Relaxed structures: GaAl6P2As5

One point defect at a time was put into GaAl6P2As5: As vacancy (site 1 of 5); As vacancy (site 3 of 5). The perfect cell has 42 atoms. Its lattice was held, and the atoms relaxed.

A neutral As vacancy (site 1 of 5) in GaAl6P2As5 (R3m), 42-atom cell, spin-polarized, relaxed in r2SCAN:
41
Lattice="5.9588 -3.4403 0 5.9588 3.4403 0 -1.9863 1.1468 22.7083" pbc="T T T"
Ga 4.022 -0.056 0.043
Ga 8.018 -0.014 0.043
P 0.168 -0.097 2.17
P 4.064 -0.068 2.399
P 8.05 -0.045 2.399
Al 4.135 -2.387 3.043
Al 2.06 1.064 3.092
Al 6.067 1.124 3.092
As 4.052 -2.339 5.537
As 2.038 1.114 5.57
As 6.013 1.119 5.57
Al 2.051 -1.184 6.408
Al 6.01 -1.178 6.426
Al 4.025 2.265 6.426
As 2 -1.155 8.891
As 5.968 -1.152 8.901
As 3.982 2.288 8.901
Al 0.006 -0.004 9.759
Al 3.977 -0.003 9.758
Al 7.95 -0.002 9.758
As -0.046 0.027 12.24
As 3.933 0.026 12.231
As 7.903 0.021 12.231
Al 3.914 -2.26 13.101
Al 1.943 1.17 13.096
Al 5.917 1.173 13.096
P 3.861 -2.229 15.496
P 1.914 1.196 15.489
P 5.881 1.185 15.489
Al 5.869 -1.123 16.233
Al 3.907 2.359 16.233
Al 1.861 -1.074 16.307
As 5.818 -1.11 18.698
As 3.87 2.397 18.698
As 1.764 -1.019 18.822
Al 3.849 0.092 19.486
Al 7.804 0.061 19.486
Al -0.245 0.141 19.832
As 4.041 -0.043 21.908
As 8.017 -0.038 21.908
Ga -1.567 0.905 22.363

A neutral As vacancy (site 1 of 5) in GaAl6P2As5 (R3m), 42-atom cell, spin-polarized, relaxed in PBEsol:
41
Lattice="5.953 -3.437 0 5.953 3.437 0 -1.9843 1.1457 22.6853" pbc="T T T"
Ga 3.982 -0.109 0.017
Ga 8.038 0.043 0.017
P 0.149 -0.086 2.147
P 4.04 -0.066 2.377
P 8.03 -0.029 2.377
Al 4.118 -2.377 3.033
Al 2.042 1.075 3.066
Al 6.043 1.131 3.066
As 4.037 -2.331 5.522
As 2.024 1.122 5.546
As 5.993 1.123 5.546
Al 2.037 -1.176 6.39
Al 5.994 -1.17 6.414
Al 4.01 2.268 6.414
As 1.994 -1.151 8.874
As 5.959 -1.149 8.889
As 3.975 2.288 8.889
Al 3.97 -0.002 9.75
Al 7.94 0 9.75
Al 0.005 -0.003 9.754
As -0.041 0.024 12.237
As 3.935 0.023 12.223
As 7.901 0.017 12.223
Al 3.915 -2.26 13.099
Al 1.949 1.165 13.096
Al 5.918 1.167 13.096
P 3.865 -2.231 15.491
P 1.93 1.189 15.488
P 5.889 1.171 15.488
Al 5.876 -1.137 16.228
Al 3.923 2.353 16.228
Al 1.869 -1.079 16.304
As 5.823 -1.139 18.695
As 3.898 2.4 18.695
As 1.765 -1.019 18.815
Al 3.856 0.087 19.46
Al 7.806 0.054 19.46
Al -0.221 0.128 19.891
As 4.049 -0.02 21.884
As 2.042 3.377 21.884
Ga -1.583 0.914 22.342

A neutral As vacancy (site 3 of 5) in GaAl6P2As5 (R3m), 42-atom cell, spin-polarized, relaxed in r2SCAN:
41
Lattice="5.9588 -3.4403 0 5.9588 3.4403 0 -1.9863 1.1468 22.7083" pbc="T T T"
Ga 0.003 -0.002 0.056
Ga 3.976 -0.003 0.059
Ga 7.949 -0.002 0.059
P -0.039 0.023 2.445
P 3.942 0.021 2.442
P 7.911 0.016 2.442
Al 3.921 -2.264 3.204
Al 1.948 1.162 3.197
Al 5.926 1.172 3.197
As 3.853 -2.225 5.684
As 1.91 1.188 5.673
As 5.885 1.192 5.673
Al 5.868 -1.116 6.501
Al 3.9 2.357 6.501
Al 1.861 -1.074 6.606
As 5.815 -1.093 8.957
As 3.854 2.391 8.957
As 1.764 -1.018 9.125
Al 3.853 0.096 9.78
Al 7.802 0.055 9.78
Al -0.272 0.157 10.078
As 7.998 -0.132 12.212
As 4.113 0.02 12.212
Al 4.282 -2.472 12.699
Al 1.98 0.921 13.049
Al 6.151 1.265 13.049
P 4.13 -2.384 15.19
P 2.083 1.071 15.405
P 6.072 1.101 15.405
Al 2.138 -1.234 16.087
Al 6.039 -1.228 16.098
Al 4.083 2.264 16.098
As 2.067 -1.194 18.568
As 6.011 -1.181 18.574
As 4.029 2.265 18.574
Al 0.063 -0.037 19.419
Al 4.029 -0.029 19.435
Al 7.998 -0.035 19.435
As 0.012 -0.007 21.897
As 3.982 -0.003 21.904
As 7.952 -0.007 21.904

A neutral As vacancy (site 3 of 5) in GaAl6P2As5 (R3m), 42-atom cell, spin-polarized, relaxed in PBEsol:
41
Lattice="5.953 -3.437 0 5.953 3.437 0 -1.9843 1.1457 22.6853" pbc="T T T"
Ga 0.003 -0.002 0.058
Ga 3.971 -0.003 0.059
Ga 7.941 -0.001 0.059
P -0.035 0.02 2.447
P 3.943 0.019 2.44
P 7.909 0.013 2.44
Al 3.922 -2.264 3.205
Al 1.953 1.158 3.198
Al 5.927 1.166 3.198
As 3.852 -2.224 5.687
As 1.924 1.182 5.678
As 5.891 1.18 5.678
Al 5.872 -1.13 6.51
Al 3.914 2.353 6.51
Al 1.864 -1.076 6.622
As 5.816 -1.112 8.971
As 3.871 2.393 8.971
As 1.76 -1.016 9.141
Al 3.856 0.092 9.786
Al 7.801 0.051 9.786
Al -0.256 0.148 10.138
As 7.979 -0.164 12.214
As 4.132 0.046 12.214
Al 4.255 -2.456 12.686
Al 1.924 0.851 12.998
Al 6.178 1.345 12.998
P 4.111 -2.374 15.158
P 2.064 1.07 15.361
P 6.058 1.115 15.361
Al 2.124 -1.226 16.058
Al 6.024 -1.216 16.052
Al 4.065 2.265 16.052
As 2.061 -1.19 18.539
As 5.999 -1.173 18.534
As 4.015 2.265 18.534
Al 0.056 -0.032 19.385
Al 4.021 -0.024 19.409
Al 7.984 -0.033 19.409
As 0.01 -0.006 21.87
As 3.978 -0.002 21.882
As 7.944 -0.007 21.882
